Relaxed structures from a DFT study of interstitial P in SiO2 (P3221)

They can include metastable forms and reference structures, such as a clean host or a free molecule. Learned potentials proposed many of the starting structures, and made any amorphous part.

A periodic cell (O48PSi24, atomic moments summing to 0.5 μB), relaxed in r2SCAN:
73
Lattice="-4.9196 -8.521 0 -9.8392 0 0 0 0 -10.8317" pbc="T T T"
Si -13.363 -6.229 -10.822
Si -5.903 -2.116 -10.764
Si -10.729 -2.447 -10.547
O -11.863 -5.976 -10.293
O -4.386 -1.866 -10.27
O -6.996 -5.959 -10.216
O -9.257 -2.753 -9.972
O -9.428 -6.74 -9.672
O -4.472 -6.485 -9.536
O -2.033 -2.767 -9.458
O -6.722 -2.653 -9.466
Si -10.877 -6.369 -9.073
Si -6.005 -6.408 -9.007
Si -3.493 -2.285 -8.98
Si -8.185 -2.502 -8.808
O -6.498 -7.757 -8.27
O -11.427 -7.65 -8.27
O -4.116 -3.573 -8.269
O -10.769 -5.077 -8.122
O -8.328 -1.032 -8.138
O -3.452 -1.037 -7.953
O -6.051 -5.285 -7.85
O -8.546 -3.625 -7.715
Si -12.451 -8.422 -7.298
Si -7.527 -8.4 -7.209
Si -5.094 -4.2 -7.165
Si -9.954 -4.139 -7.109
O -13.509 -7.38 -6.669
O -10.867 -2.891 -6.656
O -8.516 -7.274 -6.602
O -6.028 -3.056 -6.541
O -6.697 -0.572 -6.085
O -4.158 -4.867 -6.023
O -1.754 -0.502 -5.991
O -9.598 -4.975 -5.8
Si -3.746 -6.318 -5.45
Si -8.717 -6.241 -5.371
Si -6.16 -1.93 -5.406
Si -1.199 -1.888 -5.398
O -7.276 -5.65 -4.892
O -4.699 -1.678 -4.78
O -12.16 -6.249 -4.713
O -9.631 -1.626 -4.65
O -4.879 -6.785 -4.404
O -2.245 -2.525 -4.341
O -7.172 -2.443 -4.259
O -9.625 -6.933 -4.219
Si -6.313 -6.373 -3.809
Si -3.697 -2.297 -3.678
Si -11.084 -6.662 -3.586
Si -8.609 -2.246 -3.556
O -7.185 -7.693 -3.499
O -4.261 -3.691 -3.101
O -9.173 -3.663 -3.039
O -11.514 -8.026 -2.84
O -11.01 -5.472 -2.499
O -6.092 -5.465 -2.485
O -3.603 -1.226 -2.467
O -8.434 -1.269 -2.281
Si -7.615 -8.46 -2.163
Si -10.02 -4.373 -1.865
Si -5.1 -4.335 -1.877
Si -7.491 -0.124 -1.653
O -1.229 -0.36 -1.621
O -8.377 -7.54 -1.095
O -10.934 -3.301 -1.075
O -5.97 -3.202 -1.128
O -13.334 -7.494 -0.999
O -8.976 -5.041 -0.838
O -4.068 -4.963 -0.813
O -6.557 -0.745 -0.485
Si -8.431 -6.318 -0.04
P -0.936 -0.281 -0.028

A periodic cell (O48PSi24, charge +3), relaxed in r2SCAN:
73
Lattice="-4.9196 -8.521 0 -9.8392 0 0 0 0 -10.8317" pbc="T T T"
Si -6.103 -2.005 -10.719
O -12.112 -6.408 -10.403
O -9.614 -1.692 -10.123
Si -11.119 -7.609 -10.002
O -9.628 -7.098 -10.035
O -7.254 -5.953 -10.032
O -4.74 -1.601 -9.982
O -4.782 -6.836 -9.785
O -7.19 -2.54 -9.677
O -2.244 -2.456 -9.733
Si -6.184 -6.581 -9.02
Si -8.652 -2.309 -9.004
Si -3.613 -2.175 -8.966
O -11.466 -8.195 -8.555
O -6.66 -7.954 -8.355
O -9.192 -3.702 -8.385
O -4.173 -3.627 -8.427
P -12.647 -5.618 -7.926
O -5.938 -5.5 -7.814
O -8.493 -1.239 -7.774
O -3.473 -1.24 -7.674
O -11.24 -5.192 -7.62
Si -5.098 -4.274 -7.265
Si -7.393 -0.193 -7.276
Si -10.012 -4.139 -7.078
Si -2.588 -0.008 -7.102
O -12.977 -7.268 -6.703
O -8.503 -7.413 -6.51
O -3.746 -5.004 -6.422
O -5.888 -3.26 -6.374
O -10.825 -2.935 -6.442
O -6.512 -0.724 -6.066
O -9.149 -4.94 -6.025
O -1.562 -0.468 -5.938
Si -13.295 -6.314 -5.357
Si -8.55 -6.285 -5.361
Si -5.967 -2.041 -5.294
Si -10.869 -1.827 -5.253
O -7.087 -5.944 -4.788
O -11.917 -6.041 -4.652
O -4.508 -1.722 -4.729
O -9.398 -1.623 -4.605
O -4.649 -6.657 -4.419
O -9.484 -6.78 -4.141
O -6.978 -2.528 -4.148
O -2.033 -2.38 -4.123
Si -6.076 -6.437 -3.642
Si -10.908 -6.528 -3.462
Si -8.439 -2.324 -3.5
Si -3.511 -2.161 -3.53
O -6.446 -7.872 -3.02
O -9.055 -3.703 -2.953
O -4.035 -3.564 -2.924
O -11.461 -7.926 -2.84
O -5.955 -5.292 -2.506
O -3.519 -1.013 -2.4
O -10.939 -5.408 -2.314
O -8.25 -1.348 -2.202
Si -7.441 -8.392 -1.851
Si -12.502 -8.501 -1.774
Si -5.036 -4.161 -1.819
Si -10.026 -4.197 -1.748
O -8.295 -7.108 -1.382
O -13.614 -7.432 -1.343
O -10.938 -2.98 -1.212
O -5.918 -2.944 -1.161
O -4.19 -4.867 -0.621
O -1.684 -0.471 -0.601
O -9.16 -4.775 -0.505
O -6.614 -0.366 -0.332
Si -3.816 -6.347 -0.141
Si -8.568 -6.208 -0.081
Si -1.203 -1.896 -0.019

A periodic cell (O108PSi54, charge +3), relaxed in r2SCAN:
163
Lattice="7.3794 -4.2605 -10.8317 0 8.521 -10.8317 7.3794 4.2605 10.8317" pbc="T T T"
O 8.873 5.524 -17.471
O 5.81 3.608 -17.015
Si 6.295 2.242 -16.251
O 7.784 2.458 -15.657
O 10.342 6.601 -15.534
O 7.737 6.075 -15.118
Si 6.229 6.296 -14.494
Si 8.726 1.973 -14.418
Si 11.333 6.077 -14.347
O 8.15 0.621 -13.753
O 5.753 4.914 -13.831
O 10.746 4.735 -13.72
O 6.256 7.461 -13.389
O 8.739 3.13 -13.291
O 11.336 7.207 -13.177
Si 4.799 4.306 -12.664
Si 7.211 0.04 -12.583
Si 9.676 4.237 -12.597
O 8.771 5.464 -12.075
O 6.245 1.155 -11.956
O 3.874 5.468 -12.039
O 5.719 3.682 -11.494
O 3.205 7.935 -11.464
O 8.045 7.9 -11.494
O 8.132 -0.56 -11.359
O 10.517 3.653 -11.354
O 12.819 8.164 -11.188
Si 8.412 -2.049 -10.864
Si 3.734 6.546 -10.856
Si 8.589 6.525 -10.863
Si 6.173 2.298 -10.805
Si 11.091 2.253 -10.798
Si 13.498 6.554 -10.728
O 7.075 -2.759 -10.266
O 7.635 2.488 -10.144
O 5.138 6.824 -10.128
O 10.022 6.793 -10.149
O 2.641 6.029 -9.772
O 5.14 1.833 -9.656
O 7.584 5.954 -9.736
O 12.436 5.983 -9.695
O 10.11 1.707 -9.633
Si 3.648 2.038 -9.072
Si 8.655 1.986 -9.008
Si 6.155 6.204 -9.033
Si 10.968 6.159 -9.008
Si 1.263 6.279 -9.009
O 12.865 8.823 -8.576
O 5.571 4.81 -8.481
O 8.155 0.563 -8.386
O 10.458 4.758 -8.439
O 8.101 9.013 -8.373
O 3.503 9.1 -8.202
P 7.706 -2.854 -7.924
O 3.658 3.13 -7.872
O 8.688 3.012 -7.76
O 6.264 7.237 -7.792
O 1.499 7.411 -7.835
O 11.077 7.179 -7.749
O 6.982 -1.552 -7.591
Si 4.694 4.207 -7.269
Si 9.626 4.187 -7.166
Si 12.038 8.343 -7.218
Si 7.185 8.413 -7.187
Si 7.483 0.006 -7.066
Si 2.545 8.398 -7.143
O 6.255 9.587 -6.576
O 11.23 9.58 -6.617
O 6.298 0.894 -6.498
O 11.238 1.112 -6.506
O 8.726 5.34 -6.49
O 13.66 5.336 -6.529
O 3.88 5.397 -6.521
O 3.298 -0.679 -6.216
O 5.696 3.491 -6.229
O 0.79 3.562 -6.08
O 10.655 3.623 -6.058
O 8.161 7.874 -6.033
O 8.529 -0.468 -5.924
O 3.228 7.878 -5.834
Si 3.8 -2.023 -5.495
Si 6.235 2.188 -5.478
Si 1.31 2.18 -5.429
Si 11.165 2.26 -5.371
Si 8.73 6.521 -5.383
Si 3.844 6.45 -5.299
Si 8.866 -1.874 -5.238
O 5.301 -1.809 -4.918
O 7.727 2.439 -4.929
O 10.229 6.824 -4.863
O 2.789 2.428 -4.837
O 5.317 6.82 -4.791
O 12.614 2.489 -4.695
O 10.221 10.34 -4.264
O 5.285 1.802 -4.247
O 10.146 1.784 -4.207
O 12.677 6.122 -4.217
O 5.402 10.193 -4.165
O 2.843 5.947 -4.141
O 7.782 6.113 -4.135
Si 3.808 2.037 -3.65
Si 8.653 2.065 -3.657
Si 13.642 2.003 -3.559
Si 11.182 6.345 -3.65
Si 6.296 6.389 -3.574
Si 8.752 10.598 -3.647
O 10.601 4.967 -3.053
O 3.379 0.637 -2.978
O 5.692 5.026 -2.984
O 13.096 0.62 -2.858
O 8.123 0.725 -2.929
O 8.229 9.261 -2.912
O 8.617 3.29 -2.602
O 3.832 3.207 -2.536
O 11.216 7.453 -2.481
O 6.277 7.567 -2.461
O 8.772 11.778 -2.531
O 13.722 3.073 -2.348
Si 9.553 4.434 -1.955
Si 2.395 0.062 -1.856
Si 11.969 0.058 -1.883
Si 4.737 4.369 -1.876
Si 7.151 0.064 -1.817
Si 7.22 8.69 -1.798
O 10.866 1.124 -1.443
O 8.667 5.613 -1.309
O 1.568 1.297 -1.207
O 3.756 5.447 -1.182
O 6.306 9.941 -1.216
O 6.198 1.173 -1.143
O 5.723 3.75 -0.755
O 10.43 3.723 -0.784
O 8.024 8.062 -0.546
Si 10.608 2.231 -0.266
Si 5.851 2.311 -0.061
Si 8.605 6.628 -0.047
O 9.405 1.751 0.65
O 4.389 1.972 0.574
O 11.986 2.128 0.581
O 5.179 6.74 0.647
O 10.079 6.836 0.567
Si 12.992 0.933 0.799
O 7.507 11.187 0.825
O 6.917 2.415 1.124
O 7.649 6.012 1.104
O 1.899 2.193 1.392
Si 8.299 1.946 1.801
Si 6.206 6.238 1.787
Si 3.493 2.017 1.873
O 10.489 4.894 2.342
O 5.699 4.865 2.468
O 8.121 9.187 2.483
O 8.736 3.028 2.906
O 3.784 3.155 2.95
O 6.284 7.365 2.942
Si 9.643 4.202 3.532
Si 4.778 4.251 3.634
Si 7.217 8.473 3.629
O 8.702 5.283 4.276
O 5.665 3.549 4.785
Si 6.287 2.198 5.404
O 7.768 2.486 5.968
O 7.704 5.993 6.618

A periodic cell (O108PSi54, charge +3), relaxed in r2SCAN:
163
Lattice="7.3794 -4.2605 -10.8317 0 8.521 -10.8317 7.3794 4.2605 10.8317" pbc="T T T"
O 8.701 5.415 -17.4
O 5.718 3.675 -16.786
Si 6.282 2.284 -16.159
O 7.724 2.532 -15.473
O 7.744 6.058 -15.012
Si 8.764 1.885 -14.413
Si 6.273 6.345 -14.408
Si 11.178 6.303 -14.418
O 8.201 0.529 -13.774
O 5.662 4.965 -13.836
O 10.71 4.909 -13.699
O 11.149 7.439 -13.276
O 9.008 2.92 -13.164
O 6.321 7.419 -13.2
Si 9.664 4.273 -12.683
Si 7.22 0.011 -12.591
Si 4.774 4.358 -12.626
O 6.321 1.24 -12.051
O 8.547 5.288 -12.145
O 3.831 5.5 -11.999
O 5.734 3.747 -11.475
O 8.238 7.901 -11.501
O 8.105 -0.562 -11.365
O 13.007 7.859 -11.443
O 3.231 8.004 -11.403
O 10.658 3.869 -11.238
Si 8.576 6.428 -10.993
Si 6.201 2.328 -10.861
Si 8.649 -1.968 -10.784
Si 3.728 6.592 -10.812
O 10.135 6.346 -10.471
O 7.645 2.562 -10.163
Si 11.11 5.127 -10.084
O 12.615 5.582 -10.12
O 5.187 6.811 -10.144
O 7.646 5.987 -9.753
O 10.058 1.74 -9.722
O 5.188 1.783 -9.732
O 2.727 6.047 -9.671
O 7.665 -2.515 -9.618
Si 3.739 2.025 -9.071
Si 6.195 6.215 -9.059
Si 6.21 -2.273 -8.978
Si 8.603 1.966 -9.024
Si 1.272 6.257 -9.016
O 10.766 4.565 -8.624
O 8.091 0.605 -8.366
O 5.737 4.832 -8.399
O 13.026 9.096 -8.363
O 3.239 9.156 -8.356
O 8.057 9.265 -8.444
O 3.834 3.096 -7.868
P 9.592 7.21 -7.922
O 1.313 7.41 -7.884
O 6.285 -1.202 -7.768
O 8.763 3.095 -7.842
O 6.383 7.307 -7.848
O 11.016 7.542 -7.54
Si 9.896 4.099 -7.349
Si 7.189 8.558 -7.3
Si 7.201 -0.018 -7.156
Si 4.766 4.237 -7.237
Si 2.259 8.536 -7.224
Si 12.217 8.671 -7.055
O 9.251 5.598 -6.834
O 3.84 5.428 -6.674
O 6.272 1.134 -6.521
O 11.279 1.104 -6.503
O 13.707 5.476 -6.533
O 8.575 7.806 -6.481
O 11.301 9.846 -6.498
O 6.412 9.487 -6.307
O 3.323 -0.424 -6.059
O 10.732 3.622 -6.091
O 5.699 3.66 -6.052
O 8.195 -0.594 -6.019
O 0.768 3.7 -5.962
O 3.164 7.891 -6.045
Si 3.734 6.499 -5.478
Si 8.705 -1.992 -5.397
Si 3.885 -1.759 -5.371
Si 11.225 2.239 -5.361
Si 1.316 2.302 -5.37
Si 6.23 2.286 -5.385
Si 8.854 6.478 -5.433
O 10.195 -1.831 -4.796
O 5.366 -1.567 -4.775
O 2.801 2.525 -4.79
O 7.716 2.548 -4.798
O 5.192 6.778 -4.843
O 12.669 2.512 -4.729
O 10.196 6.781 -4.68
O 7.622 5.987 -4.601
O 2.795 5.904 -4.305
O 5.262 1.838 -4.171
O 10.173 1.836 -4.217
O 12.646 6.03 -4.182
O 5.285 10.354 -4.159
O 10.294 10.512 -4.199
Si 6.237 6.267 -3.743
Si 3.774 2.072 -3.587
Si 8.695 2.051 -3.609
Si 8.816 10.609 -3.585
Si 13.65 2.002 -3.543
Si 11.218 6.27 -3.494
O 8.43 9.11 -3.1
O 8.175 0.663 -2.975
O 5.78 4.919 -3.002
O 13.092 0.617 -2.929
O 3.248 0.707 -2.908
O 10.636 4.895 -2.916
O 6.491 7.416 -2.655
O 3.801 3.254 -2.473
O 13.661 3.114 -2.37
O 8.732 3.167 -2.439
O 11.236 7.423 -2.383
O 8.784 11.665 -2.37
Si 7.404 8.559 -1.978
Si 4.79 4.35 -1.851
Si 12.122 0.027 -1.781
Si 2.304 0.08 -1.756
Si 7.263 0.069 -1.789
Si 9.671 4.286 -1.761
O 6.496 9.805 -1.509
O 3.915 5.605 -1.251
O 8.732 5.454 -1.167
O 1.325 1.206 -1.147
O 6.378 1.218 -1.099
O 11.209 1.172 -1.116
O 8.157 7.964 -0.688
O 5.635 3.722 -0.63
O 10.592 3.671 -0.589
Si 6.288 10.718 -0.197
Si 11.131 2.292 0.041
Si 6.21 2.362 0.027
Si 8.673 6.59 -0.016
Si 3.776 6.489 0.064
O 10.129 6.842 0.614
O 2.744 2.522 0.66
O 12.574 2.515 0.719
O 7.651 2.704 0.683
O 7.612 10.963 0.658
O 5.164 6.838 0.76
O 5.229 1.809 1.191
O 10.094 1.782 1.188
O 7.658 6.115 1.15
Si 3.748 2.016 1.817
Si 8.659 2.16 1.806
Si 6.243 6.304 1.877
O 10.551 4.905 2.37
O 5.712 4.901 2.456
O 8.17 9.136 2.491
O 3.823 3.139 2.978
O 6.287 7.409 3.049
O 8.772 3.144 3.069
Si 4.807 4.234 3.621
Si 9.692 4.36 3.623
Si 7.243 8.555 3.677
O 8.728 5.485 4.252
O 5.79 3.545 4.702
Si 6.309 2.271 5.515
O 7.774 2.56 6.101
O 7.734 6.032 6.652

A periodic cell (O48PSi24, charge +2, atomic moments summing to 0.6 μB), relaxed in r2SCAN:
73
Lattice="-4.9196 -8.521 0 -9.8392 0 0 0 0 -10.8317" pbc="T T T"
Si -1.208 -1.886 -10.772
O -12.004 -5.855 -10.33
O -4.689 -1.738 -10.32
O -7.14 -6.234 -10.157
O -9.618 -1.564 -10.093
O -9.62 -6.869 -9.884
O -4.585 -6.603 -9.773
O -7.141 -2.42 -9.705
O -2.243 -2.312 -9.593
Si -11.039 -6.527 -9.228
Si -6.02 -6.531 -9.075
Si -3.772 -2.253 -9.104
Si -8.583 -2.203 -9.032
O -11.636 -7.914 -8.645
O -4.255 -3.689 -8.543
O -9.124 -3.613 -8.475
O -6.238 -7.988 -8.264
O -10.885 -5.525 -7.972
O -6.042 -5.461 -7.866
O -8.418 -1.175 -7.771
O -3.978 -1.244 -7.817
Si -12.37 -8.478 -7.347
Si -9.956 -4.387 -7.34
Si -5.088 -4.296 -7.303
P -5.72 -8.202 -6.774
O -13.212 -7.304 -6.604
O -10.936 -3.346 -6.572
O -6.028 -3.177 -6.591
Si -3.652 -0.669 -6.393
O -8.695 -7.627 -6.256
O -8.941 -5.007 -6.252
O -6.378 -0.554 -6.263
O -4.061 -4.82 -6.169
O -2.042 -0.989 -6.058
Si -6.13 -1.978 -5.557
Si -8.529 -6.26 -5.35
Si -13.338 -6.147 -5.444
Si -11.035 -2.312 -5.383
O -4.444 -1.626 -5.121
O -7.014 -6.051 -4.864
O -11.902 -5.871 -4.787
O -9.629 -1.814 -4.814
O -4.528 -6.654 -4.302
O -7.075 -2.296 -4.319
O -2.214 -2.757 -4.225
O -9.468 -6.521 -4.082
Si -6.013 -6.51 -3.67
Si -3.632 -2.267 -3.67
Si -8.558 -2.167 -3.623
Si -10.976 -6.362 -3.544
O -4.495 -3.494 -3.176
O -6.502 -7.939 -3.089
O -11.501 -7.785 -3.003
O -9.031 -3.535 -2.931
O -3.545 -1.062 -2.646
O -8.529 -0.973 -2.562
O -6.073 -5.42 -2.479
O -10.972 -5.253 -2.377
Si -7.502 -8.472 -1.928
Si -12.497 -8.385 -1.875
Si -5.24 -4.181 -1.884
Si -9.956 -4.166 -1.741
O -8.437 -7.294 -1.371
O -13.428 -7.213 -1.287
O -6.193 -3.063 -1.234
O -10.878 -3.046 -1.046
O -4.171 -4.699 -0.788
O -1.758 -0.574 -0.697
O -6.696 -0.533 -0.701
O -8.979 -4.839 -0.643
Si -8.55 -6.298 -0.106
Si -3.626 -6.08 -0.138
Si -6.185 -1.926 -0.076

A periodic cell (O108PSi54, charge +2, atomic moments summing to 0.6 μB), relaxed in r2SCAN:
163
Lattice="7.3794 -4.2605 -10.8317 0 8.521 -10.8317 7.3794 4.2605 10.8317" pbc="T T T"
O 8.756 5.422 -17.396
O 5.696 3.678 -16.858
Si 6.193 2.279 -16.236
O 7.702 2.424 -15.679
O 7.686 6.084 -15.053
Si 8.715 2.024 -14.483
Si 11.173 6.283 -14.461
Si 6.227 6.325 -14.406
O 8.233 0.653 -13.769
O 10.664 4.892 -13.835
O 5.685 4.958 -13.748
O 8.729 3.187 -13.366
O 11.257 7.394 -13.287
O 6.28 7.476 -13.255
Si 9.683 4.303 -12.697
Si 7.282 0.09 -12.606
Si 4.744 4.277 -12.629
O 8.775 5.478 -12.077
O 6.334 1.196 -11.952
O 3.744 5.377 -11.978
O 10.571 3.665 -11.509
O 8.224 -0.577 -11.441
O 5.678 3.683 -11.45
O 8.176 7.935 -11.436
O 13.097 7.913 -11.409
O 3.025 7.769 -11.261
Si 8.56 -2.065 -10.948
Si 11.117 2.294 -10.878
Si 8.704 6.527 -10.854
Si 6.225 2.319 -10.786
Si 13.6 6.507 -10.782
Si 3.692 6.332 -10.703
O 5.165 6.686 -10.175
O 10.145 6.766 -10.178
O 7.682 2.566 -10.146
O 7.677 -2.543 -9.71
O 10.15 1.785 -9.686
O 7.677 5.952 -9.747
O 5.213 1.788 -9.645
O 12.599 6.022 -9.617
O 2.721 5.827 -9.543
Si 6.241 6.169 -9.065
Si 6.212 -2.277 -9.024
Si 3.741 2.028 -9.03
Si 8.7 2.017 -9.014
Si 11.131 6.269 -8.998
Si 1.267 6.187 -8.924
O 8.177 0.608 -8.426
O 5.703 4.791 -8.433
O 10.608 4.873 -8.39
O 13.062 9.131 -8.381
O 8.106 9.176 -8.398
O 3.298 9.134 -8.323
O 6.338 -1.165 -7.87
O 6.33 7.28 -7.912
O 3.785 3.121 -7.835
O 8.791 3.078 -7.799
O 1.398 7.381 -7.846
O 11.188 7.386 -7.83
Si 7.192 8.468 -7.264
Si 7.255 0.003 -7.244
Si 4.763 4.255 -7.231
Si 9.715 4.256 -7.199
Si 2.312 8.523 -7.173
Si 12.128 8.534 -7.197
O 6.1 9.51 -6.682
O 11.198 1.145 -6.613
O 6.309 1.15 -6.619
O 3.861 5.438 -6.607
O 8.771 5.392 -6.559
O 13.502 5.424 -6.581
O 11.21 9.694 -6.553
O 3.285 -0.567 -6.062
O 8.186 -0.589 -6.066
O 5.707 3.654 -6.065
O 10.705 3.665 -6.055
O 8.143 7.904 -6.082
O 3.249 7.923 -6.014
Si 6.244 2.263 -5.456
Si 3.777 -1.956 -5.402
Si 8.69 -1.968 -5.401
Si 1.315 2.341 -5.442
Si 11.179 2.256 -5.444
Si 3.805 6.533 -5.42
Si 8.703 6.539 -5.423
O 2.736 2.856 -4.904
O 10.163 -1.73 -4.785
O 12.693 2.408 -4.819
O 7.681 2.469 -4.766
O 5.273 6.768 -4.81
O 10.169 6.792 -4.795
O 5.222 -1.712 -4.742
O 5.156 1.775 -4.341
O 2.806 6.021 -4.255
O 5.253 10.324 -4.282
O 10.197 1.803 -4.249
O 7.728 6.044 -4.233
O 12.624 6.051 -4.193
O 10.115 10.387 -4.238
Si 3.721 2.192 -3.788
Si 8.575 10.54 -3.806
Si 8.721 2.007 -3.616
Si 6.259 6.291 -3.626
Si 11.138 6.28 -3.605
Si 13.56 2.041 -3.534
O 2.855 0.856 -3.39
O 8.245 0.606 -2.975
O 5.714 4.911 -2.983
O 10.61 4.898 -2.965
O 8.129 9.261 -2.959
Si 1.353 0.635 -2.871
O 13.139 0.659 -2.861
O 3.839 3.142 -2.495
O 8.753 3.125 -2.451
O 13.728 3.208 -2.465
O 6.299 7.424 -2.478
O 11.198 7.4 -2.446
Si 7.3 0.046 -1.796
Si 4.764 4.312 -1.835
Si 9.674 4.28 -1.799
Si 7.214 8.57 -1.813
Si 12.148 -0.007 -1.735
O 1.038 1.247 -1.426
O 6.431 1.256 -1.155
O 3.784 5.418 -1.202
O 8.726 5.413 -1.154
O 11.205 1.149 -1.135
O 6.26 9.683 -1.143
P 3.759 0.587 -0.757
O 8.168 7.94 -0.673
O 5.664 3.687 -0.646
O 10.613 3.655 -0.636
Si 11.133 2.282 0.022
Si 6.306 2.37 0.013
Si 8.676 6.558 -0.013
O 2.791 1.976 0.379
O 5.219 6.792 0.543
O 12.615 2.509 0.632
O 10.141 6.791 0.621
O 7.732 2.63 0.682
O 7.687 10.94 0.705
O 10.154 1.787 1.21
O 5.278 1.859 1.189
O 7.672 6.093 1.173
Si 6.177 6.286 1.738
Si 3.789 1.951 1.792
Si 8.692 2.033 1.845
O 5.642 4.885 2.339
O 10.568 4.912 2.436
O 8.108 9.104 2.614
O 3.641 3.238 2.734
O 6.151 7.374 2.938
O 8.744 3.13 3.029
Si 4.678 4.268 3.474
Si 9.696 4.274 3.625
Si 7.03 8.508 3.654
O 8.759 5.408 4.341
O 5.589 3.521 4.574
O 7.805 7.822 4.924
Si 6.136 2.162 5.249
O 7.671 2.318 5.723
O 7.835 5.906 6.807
O 8.36 3.363 7.943

A periodic cell (O108PSi54, charge +2, atomic moments summing to 0.5 μB), relaxed in r2SCAN:
163
Lattice="7.3794 -4.2605 -10.8317 0 8.521 -10.8317 7.3794 4.2605 10.8317" pbc="T T T"
O 8.792 5.418 -17.423
O 5.729 3.487 -16.96
Si 6.16 2.224 -16.089
O 7.691 2.408 -15.634
O 7.744 5.987 -15.073
Si 8.744 1.988 -14.472
Si 6.274 6.245 -14.458
Si 11.164 6.238 -14.448
O 8.24 0.588 -13.83
O 10.641 4.842 -13.842
O 5.715 4.881 -13.801
O 8.773 3.107 -13.316
O 11.182 7.334 -13.252
O 6.332 7.411 -13.34
Si 7.251 0.041 -12.672
Si 9.688 4.271 -12.666
Si 4.763 4.337 -12.61
O 6.324 1.196 -12.061
O 8.758 5.439 -12.058
O 3.894 5.539 -11.991
O 13.14 7.933 -11.556
O 8.101 -0.641 -11.493
O 5.693 3.68 -11.462
O 10.595 3.666 -11.472
O 8.147 7.942 -11.484
O 3.293 8.021 -11.453
Si 6.219 2.282 -10.863
Si 11.117 2.276 -10.85
Si 8.706 6.556 -10.889
Si 8.671 -2.006 -10.845
Si 3.837 6.642 -10.824
O 10.173 6.816 -10.276
O 7.667 2.499 -10.189
O 5.292 6.851 -10.175
O 7.694 -2.527 -9.668
O 5.199 1.713 -9.744
O 10.132 1.757 -9.678
O 12.586 6.025 -9.742
O 2.819 6.122 -9.67
O 7.754 6.052 -9.687
Si 1.356 6.32 -9.051
Si 11.128 6.261 -9.105
Si 6.236 -2.29 -9.014
Si 3.796 1.995 -9.015
Si 8.668 1.974 -9.039
Si 6.297 6.281 -9.048
O 5.801 4.852 -8.48
O 10.572 4.866 -8.501
O 3.212 9.083 -8.479
O 8.165 0.582 -8.402
O 8.141 9.086 -8.409
O 13.088 9.103 -8.382
O 1.041 4.862 -8.251
O 11.204 7.323 -7.893
O 6.296 -1.171 -7.847
O 3.996 3.092 -7.833
O 8.743 3.078 -7.849
O 6.324 7.315 -7.807
O 1.353 7.385 -7.846
Si 4.949 4.263 -7.257
Si 9.687 4.257 -7.301
Si 7.238 -0.022 -7.22
Si 12.156 8.443 -7.238
Si 2.326 8.535 -7.247
Si 7.257 8.481 -7.201
P 1.712 4.556 -6.844
O 6.335 1.155 -6.581
O 4.005 5.448 -6.635
O 11.214 1.005 -6.516
O 8.829 5.371 -6.539
O 6.33 9.624 -6.545
O 11.234 9.554 -6.531
Si 13.573 3.569 -6.285
O 10.741 3.598 -6.216
O 13.371 5.128 -6.182
O 3.317 -0.696 -6.116
O 5.87 3.698 -6.069
O 3.3 7.918 -6.111
O 8.224 7.881 -6.055
O 8.178 -0.618 -6.047
Si 11.088 2.215 -5.498
Si 3.827 -2.06 -5.419
Si 8.721 -1.998 -5.414
Si 6.303 2.281 -5.427
Si 8.742 6.511 -5.392
Si 3.864 6.571 -5.441
Si 1.291 2.002 -5.315
O 12.778 2.605 -5.048
O 5.3 -1.803 -4.825
O 10.19 -1.749 -4.791
O 2.693 2.508 -4.753
O 7.766 2.486 -4.769
O 5.301 6.801 -4.775
O 10.198 6.768 -4.744
O 5.226 1.84 -4.303
O 2.819 6.031 -4.32
O 10.26 1.918 -4.175
O 7.741 6.003 -4.229
O 5.263 10.295 -4.22
O 10.211 10.287 -4.225
O 12.618 6.177 -3.978
Si 3.787 2.028 -3.615
Si 13.618 1.972 -3.585
Si 8.735 2.055 -3.556
Si 6.279 6.26 -3.599
Si 8.752 10.494 -3.582
Si 11.095 6.359 -3.466
O 12.832 0.704 -3.073
O 3.249 0.638 -3.007
O 8.262 0.639 -2.965
O 5.712 4.882 -2.985
O 8.244 9.104 -2.941
O 10.567 4.973 -2.837
O 13.662 3.199 -2.58
O 3.825 3.15 -2.465
O 8.738 3.171 -2.397
O 6.343 7.362 -2.426
O 8.811 11.621 -2.419
O 11.092 7.505 -2.337
Si 2.336 0.026 -1.813
Si 7.253 0.031 -1.844
Si 12.074 -0.01 -1.8
Si 4.772 4.287 -1.813
Si 7.262 8.523 -1.794
Si 9.646 4.305 -1.687
O 1.358 1.159 -1.204
O 6.302 1.192 -1.249
O 3.822 5.434 -1.195
O 6.305 9.695 -1.239
O 11.168 1.127 -1.13
O 8.697 5.397 -0.971
O 10.613 3.635 -0.581
O 5.691 3.666 -0.638
O 8.127 7.938 -0.559
Si 6.219 10.786 -0.061
Si 11.138 2.246 0.041
Si 6.225 2.264 -0.039
Si 8.64 6.58 0.135
O 2.754 2.52 0.613
O 7.686 2.468 0.619
O 12.613 2.468 0.647
O 5.198 6.759 0.642
O 7.663 10.93 0.661
O 10.102 6.842 0.763
O 5.217 1.735 1.112
O 10.152 1.718 1.199
O 7.639 6.175 1.359
Si 8.671 1.944 1.789
Si 3.756 1.954 1.75
Si 6.109 6.213 1.844
O 5.638 4.776 2.4
O 10.61 4.887 2.451
O 3.825 2.998 2.993
O 8.748 3.06 2.957
O 5.897 7.221 3.128
Si 4.771 4.132 3.606
Si 9.728 4.163 3.584
O 8.756 5.253 4.304
O 5.765 3.604 4.762
O 7.801 7.584 4.892
Si 6.281 2.225 5.442
O 7.734 2.478 6.092
O 7.663 5.783 6.674
